Cubic La6Al2O from first principles

This crystal was modelled from Y6Al2O (Fm-3m) by replacing Y by La.

Our DFT code relaxed the cell in PBEsol, with our DFT code's soft PAW datasets, plane waves to 420 eV, Gaussian smearing of 0.1 eV. That geometry also served for the hybrid HSE06 (our DFT code). A copy was also relaxed with the machine-learned potential MACE-MPA-0 and r2SCAN (our DFT code).

Computing times, on virtual CPUs of a shared AMD EPYC server
Method | k-points | One run
PBEsol (our DFT code) | 6×6×6 | 24 s on 1 CPU
r2SCAN (our DFT code) | 6×6×6 | 16 s on 1 CPU
TM (VASP) | 6×6×6 | not given
HSE12s (VASP) | 3×3×3 | not given
HSE06 (our DFT code) | 6×6×6 | 2 min on 6 CPUs
MACE-MPA-0 | n/a | under 1 s on 1 CPU
One run is the wall time to compute the 9-atom cell from scratch, at fixed geometry with those k-points, plus any analysis of its bands, orbitals and charges, which differs between methods.

HSE06 tends to make a metal's bands too wide and its moments too large, so a GGA is often nearer to measurement. The density of states is a broadened average over interpolated bands, and can be 20% or more from the value at the Fermi level itself.

data_La6Al2O
_symmetry_space_group_name_H-M 'Fm-3m'
_symmetry_Int_Tables_number 225
_cell_length_a 9.921
_cell_length_b 9.921
_cell_length_c 9.921
_cell_angle_alpha 90
_cell_angle_beta 90
_cell_angle_gamma 90
loop_
_atom_site_label
_atom_site_fract_x
_atom_site_fract_y
_atom_site_fract_z
O1 0 0 0
Al1 0.25 0.25 0.25
La1 0 0 0.2495

Property | Method and value
Formation energy (eV/atom) | PBEsol gives −0.741, MACE-MPA-0 gives −0.773, r2SCAN gives −0.812
Volume per atom (Å³) | PBEsol gives 27.12, MACE-MPA-0 gives 28.32, r2SCAN gives 28.74
Bulk modulus (GPa) | MACE-MPA-0 gives 47, r2SCAN gives 41
Density of states at E_F (states/eV per atom) | PBEsol gives 1.01, HSE06 gives 0.62, r2SCAN gives 0.85
Shear modulus (GPa) | MACE-MPA-0 gives 20, r2SCAN gives 27
Debye temperature from elasticity (K) | MACE-MPA-0 gives 201, r2SCAN gives 233
Highest phonon at Γ (cm⁻¹) | MACE-MPA-0 gives 241, r2SCAN gives 272

It has no band gap in PBEsol, and the states at the Fermi level are mainly La d. It has none in HSE06 either. LDA in the program GPAW has no result, as it didn't converge within the allowed steps.

At 0 K, r2SCAN finds no imaginary vibration at the zone centre.